Relaxed structures: CoCu3Al5

In CoCu3Al5, one Al atom in 20 (next to 4 Cu) was replaced by Cd, Hg or Pb. All runs used one cell of 36 atoms, in which the atoms and the lattice relaxed.

CoCu3Al5 (C2), spin-polarized, relaxed in PBEsol:
{"group": "C2", "cell": {"a": 5.628, "b": 5.632, "c": 8.969, "beta": 108.23}, "sites": [["Al", "2b", 0, 0.2495, 0.5], ["Al", "4c", 0.1591, 0.7499, 0.818], ["Al", "4c", 0.169, 0.2502, 0.8377], ["Co", "2b", 0, 0.7503, 0.5], ["Cu", "2a", 0, 0.0001, 0], ["Cu", "4c", 0.1695, 0.5, 0.3393]]}

Cd substituting for Al (next to 4 Cu) in CoCu3Al5 (C2), 1 in 20, spin-polarized, relaxed in PBEsol:
36
Lattice="-5.6545 5.6536 0.002 -5.6545 -5.6536 -0.002 0 -2.8238 8.538" pbc="T T T"
Cu -2.829 -2.827 -0.001
Cu -11.305 -0.003 0.018
Cu -2.836 2.827 0.001
Al -7.066 -1.411 1.345
Al -4.239 -4.238 1.381
Al -1.417 -1.416 1.383
Al -4.245 1.411 1.375
Al -4.242 -1.407 1.542
Al -7.062 1.413 1.541
Al -7.073 -4.239 1.552
Al -9.894 -1.418 1.556
Cu -5.707 -2.77 2.863
Cu -8.424 -0.052 2.866
Cu -2.834 0.004 2.882
Cu -5.653 2.82 2.884
Al -1.411 -1.408 4.24
Co -7.112 -4.239 4.268
Cd -4.241 -4.239 4.268
Co -9.897 -1.455 4.269
Al -7.066 -1.415 4.298
Co -4.243 -1.369 4.269
Co -7.028 1.415 4.27
Al -4.237 1.415 4.27
Cu -5.707 -5.707 5.673
Cu -8.488 -2.828 5.656
Cu -2.769 -2.772 5.672
Cu -5.653 0.01 5.656
Al -7.073 -4.239 6.984
Al -9.896 -1.416 6.996
Al -4.239 -1.406 6.982
Al -7.062 1.417 6.999
Al -4.239 -4.24 7.155
Al -7.072 -1.408 7.155
Al -1.412 -1.413 7.193
Al -4.245 1.419 7.165
Cu -5.65 -2.82 8.52

Cd substituting for Al (next to 4 Cu) in CoCu3Al5 (C2), 1 in 20, spin-polarized, relaxed in HSE06 (doubtful):
36
Lattice="-5.7483 5.7279 -0.0123 -5.7483 -5.7279 0.0123 0 -2.8825 8.7653" pbc="T T T"
Cu -2.878 -2.864 0.006
Cu -2.884 2.864 -0.006
Cu -5.741 -5.73 0.059
Al -4.303 -4.28 1.441
Al -7.179 -1.432 1.39
Al -1.441 -1.441 1.429
Al -7.177 1.436 1.433
Al -4.33 1.447 1.412
Al -7.189 -4.271 1.545
Al -4.32 -1.429 1.459
Al -10.049 -1.445 1.561
Cu -2.9 -0.012 2.821
Cu -5.769 -2.781 2.892
Cu -8.533 -0.008 2.852
Cu -5.798 2.843 2.883
Co -9.998 -1.547 4.323
Co -7.264 -4.305 4.389
Cd -4.322 -4.305 4.389
Al -7.255 -1.495 4.4
Al -1.507 -1.387 4.366
Co -4.249 -1.335 4.442
Co -7.126 1.423 4.377
Al -4.255 1.423 4.377
Cu -5.769 -5.83 5.885
Cu -8.648 -2.871 5.945
Cu -2.784 -2.875 5.913
Cu -5.798 0.002 5.87
Al -7.189 -4.339 7.233
Al -4.301 -1.438 7.204
Al -4.303 -4.33 7.337
Al -10.069 -1.454 7.306
Al -7.189 -1.441 7.336
Al -7.177 1.41 7.32
Al -4.33 1.399 7.341
Al -1.431 -1.451 7.375
Cu -5.741 -2.88 8.719

Hg substituting for Al (next to 4 Cu) in CoCu3Al5 (C2), 1 in 20, spin-polarized, relaxed in PBEsol:
36
Lattice="-5.6583 5.6574 0.003 -5.6583 -5.6574 -0.003 0 -2.8242 8.5323" pbc="T T T"
Cu -5.653 -5.659 0.022
Cu -2.834 -2.829 -0.002
Cu -2.838 2.829 0.002
Al -7.07 -1.411 1.342
Al -4.242 -4.239 1.387
Al -1.419 -1.417 1.386
Al -4.248 1.411 1.372
Al -7.082 -4.241 1.549
Al -4.246 -1.403 1.536
Al -7.062 1.413 1.531
Al -9.899 -1.424 1.552
Cu -5.715 -2.766 2.856
Cu -8.423 -0.055 2.857
Cu -2.837 0.004 2.883
Cu -5.657 2.819 2.883
Al -1.411 -1.41 4.235
Co -7.111 -4.241 4.265
Hg -4.242 -4.241 4.265
Co -9.904 -1.45 4.264
Al -7.07 -1.415 4.297
Co -4.246 -1.375 4.268
Co -7.039 1.417 4.268
Al -4.239 1.417 4.268
Cu -8.496 -2.828 5.65
Cu -5.715 -5.716 5.673
Cu -2.765 -2.769 5.675
Cu -5.657 0.014 5.652
Al -7.082 -4.241 6.98
Al -9.904 -1.421 6.996
Al -4.241 -1.4 6.98
Al -7.062 1.421 7.004
Al -4.242 -4.242 7.142
Al -7.078 -1.407 7.146
Al -1.412 -1.413 7.191
Al -4.248 1.422 7.164
Cu -5.653 -2.822 8.507

Hg substituting for Al (next to 4 Cu) in CoCu3Al5 (C2), 1 in 20, spin-polarized, relaxed in HSE06 (doubtful):
36
Lattice="-5.7528 5.7336 -0.0101 -5.7528 -5.7336 0.0101 0 -2.8821 8.7487" pbc="T T T"
Cu -2.885 -2.867 0.005
Cu -2.883 2.867 -0.005
Cu -5.746 -5.733 0.064
Al -4.308 -4.283 1.447
Al -7.183 -1.433 1.389
Al -1.444 -1.443 1.432
Al -7.178 1.437 1.422
Al -4.332 1.445 1.408
Al -7.199 -4.274 1.541
Al -4.324 -1.425 1.454
Al -10.057 -1.453 1.554
Cu -8.537 -0.009 2.842
Cu -2.904 -0.011 2.818
Cu -5.774 -2.777 2.89
Cu -5.801 2.841 2.878
Co -10.004 -1.544 4.308
Co -7.264 -4.308 4.379
Hg -4.324 -4.308 4.379
Al -7.26 -1.491 4.398
Al -1.508 -1.391 4.351
Co -4.251 -1.338 4.44
Co -7.145 1.426 4.369
Al -4.256 1.426 4.369
Cu -5.774 -5.839 5.869
Cu -8.657 -2.871 5.931
Cu -2.784 -2.873 5.906
Cu -5.801 0.011 5.86
Al -7.199 -4.342 7.218
Al -4.304 -1.429 7.195
Al -4.308 -4.333 7.312
Al -10.077 -1.457 7.295
Al -7.197 -1.439 7.316
Al -7.178 1.415 7.317
Al -4.332 1.406 7.331
Al -1.43 -1.449 7.36
Cu -5.746 -2.883 8.695

Pb substituting for Al (next to 4 Cu) in CoCu3Al5 (C2), 1 in 20, spin-polarized, relaxed in PBEsol:
36
Lattice="-5.6627 5.6564 0.0091 -5.6627 -5.6564 -0.0091 0 -2.8146 8.5919" pbc="T T T"
Cu -8.472 2.828 0.005
Cu -2.852 2.828 0.005
Cu -5.665 5.634 0.017
Al -4.247 -4.243 1.302
Al -7.082 -1.411 1.335
Al -1.418 -1.417 1.406
Al -4.252 1.415 1.398
Al -7.091 -4.246 1.543
Al -9.912 -1.426 1.557
Al -4.243 -1.4 1.559
Al -7.065 1.418 1.555
Cu -5.727 -2.768 2.835
Cu -8.432 -0.062 2.848
Cu -2.831 0.004 2.902
Cu -5.661 2.826 2.912
Co -7.136 -4.235 4.291
Pb -4.241 -4.235 4.291
Co -9.917 -1.463 4.301
Al -7.067 -1.411 4.306
Co -4.254 -1.352 4.291
Al -1.404 -1.403 4.286
Co -7.028 1.421 4.301
Al -4.234 1.421 4.301
Cu -5.727 -5.703 5.748
Cu -8.494 -2.819 5.69
Cu -2.769 -2.752 5.744
Cu -5.661 0.016 5.689
Al -7.091 -4.225 7.039
Al -9.905 -1.415 7.033
Al -4.25 -1.388 7.035
Al -7.065 1.424 7.046
Al -7.08 -1.397 7.186
Al -4.252 1.427 7.203
Al -4.247 -4.228 7.281
Al -1.419 -1.404 7.257
Cu -5.665 -2.792 8.584

Pb substituting for Al (next to 4 Cu) in CoCu3Al5 (C2), 1 in 20, spin-polarized, relaxed in HSE06 (doubtful):
36
Lattice="-5.7683 5.7798 -0.0269 -5.7683 -5.7798 0.0269 0 -2.9307 8.7099" pbc="T T T"
Cu -8.621 2.89 -0.013
Cu -2.906 2.89 -0.013
Cu -5.766 5.758 -0.007
Al -4.316 -4.326 1.357
Al -7.194 -1.451 1.352
Al -4.327 1.447 1.422
Al -7.246 -4.348 1.502
Al -10.115 -1.479 1.488
Al -4.311 -1.426 1.521
Al -1.44 -1.447 1.485
Al -7.182 1.463 1.476
Cu -5.832 -2.842 2.803
Cu -8.595 -0.062 2.757
Cu -2.893 0.019 2.896
Cu -5.757 2.883 2.897
Al -7.253 -1.463 4.347
Co -4.297 -1.47 4.347
Co -7.21 1.425 4.342
Al -4.353 1.425 4.342
Co -7.199 -4.355 4.368
Pb -4.324 -4.355 4.368
Co -10.065 -1.46 4.363
Al -1.485 -1.468 4.363
Cu -8.661 -2.95 5.814
Cu -5.757 -0.034 5.786
Cu -5.832 -5.868 5.934
Cu -2.827 -2.868 5.953
Al -7.246 -4.363 7.235
Al -10.079 -1.505 7.189
Al -7.208 -1.483 7.225
Al -4.347 -1.451 7.222
Al -7.182 1.386 7.207
Al -4.327 1.402 7.261
Al -4.316 -4.385 7.38
Al -1.425 -1.48 7.358
Cu -5.766 -2.909 8.69
